Relaxed structures: InGaNAs

In InGaNAs, one In atom in 8 was replaced by Al or Pb. All runs used one cell of 32 atoms, in which the atoms and the lattice relaxed.

InGaNAs (I212121), relaxed in r2SCAN (our DFT code):
{"group": "I2_12_12_1", "cell": {"a": 5.326, "b": 5.369, "c": 10.469}, "sites": [["As", "4a", 0.2134, 0.5, 0.25], ["Ga", "4c", 0, 0.25, 0.4061], ["In", "4c", 0, 0.25, 0.8958], ["N", "4b", 0.25, 0.0362, 0.5]]}

InGaNAs (I212121), relaxed in PBE+D3(BJ) (CP2K):
{"group": "I2_12_12_1", "cell": {"a": 5.357, "b": 5.402, "c": 10.573}, "sites": [["As", "4a", 0.2115, 0.5, 0.75], ["Ga", "4c", 0, 0.25, 0.9064], ["In", "4c", 0, 0.25, 0.3949], ["N", "4b", 0.25, 0.0353, 0]]}

Al substituting for In in InGaNAs (I212121), 1 in 8, relaxed in r2SCAN (our DFT code):
32
Lattice="0.0168 -7.5369 0 7.4797 -0.0175 0 -3.7314 -3.7597 10.4243" pbc="T T T"
As 3.896 -7.548 0.119
As 3.609 -3.775 0.119
In 0.013 -5.653 1.561
Ga 3.752 -5.661 1.572
Ga 0.004 -1.884 1.566
Al 3.744 -1.893 1.611
N 5.549 -2.025 2.496
N 1.939 -1.761 2.496
N 2.034 -5.799 2.601
N 5.471 -5.524 2.601
Ga 1.946 -7.561 3.55
Ga 5.559 -3.762 3.55
In 5.574 -7.549 3.654
In 1.93 -3.774 3.654
As 0.152 -7.426 5.137
As -0.127 -3.879 5.137
As 3.62 -7.685 5.267
As 3.884 -3.638 5.267
In 0.021 -9.421 6.711
Ga 0.013 -5.653 6.772
In 3.752 -5.661 6.767
Ga 3.761 -9.43 6.894
N -1.697 -5.786 7.812
N 1.722 -5.519 7.812
N 1.99 -9.563 7.86
N -1.948 -9.28 7.86
Ga -1.806 -7.518 8.831
Ga 1.831 -3.788 8.831
In 1.831 -7.528 8.925
In -1.806 -3.778 8.925
As -3.6 -7.422 10.415
As 3.625 -3.883 10.415

Al substituting for In in InGaNAs (I212121), 1 in 8, relaxed in PBE (our DFT code):
32
Lattice="0.0197 -7.6332 0 7.4198 -0.0207 0 -3.7 -3.8063 10.7541" pbc="T T T"
As 0.151 -3.698 0.002
As 7.278 -0.139 0.002
As 3.88 -7.661 0.152
As 3.569 -3.81 0.152
In 0.015 -5.725 1.583
Ga 3.725 -5.735 1.612
Ga 0.005 -1.908 1.631
Al 3.715 -1.919 1.686
N 5.501 -2.055 2.584
N 1.929 -1.782 2.584
N 2.016 -5.874 2.682
N 5.433 -5.596 2.682
Ga 1.938 -7.656 3.624
Ga 5.512 -3.815 3.624
In 5.527 -7.641 3.76
In 1.923 -3.829 3.76
As 0.172 -7.523 5.316
As -0.143 -3.927 5.316
As 3.573 -7.792 5.455
As 3.877 -3.679 5.455
In 0.025 -9.542 6.917
Ga 0.015 -5.725 6.983
In 3.725 -5.735 6.97
Ga 3.735 -9.552 7.127
N 1.968 -9.685 8.118
N -1.919 -9.398 8.118
N -1.683 -5.863 8.06
N 1.713 -5.587 8.06
Ga -1.776 -7.614 9.076
Ga 1.805 -3.836 9.076
In 1.816 -7.617 9.194
In -1.787 -3.832 9.194
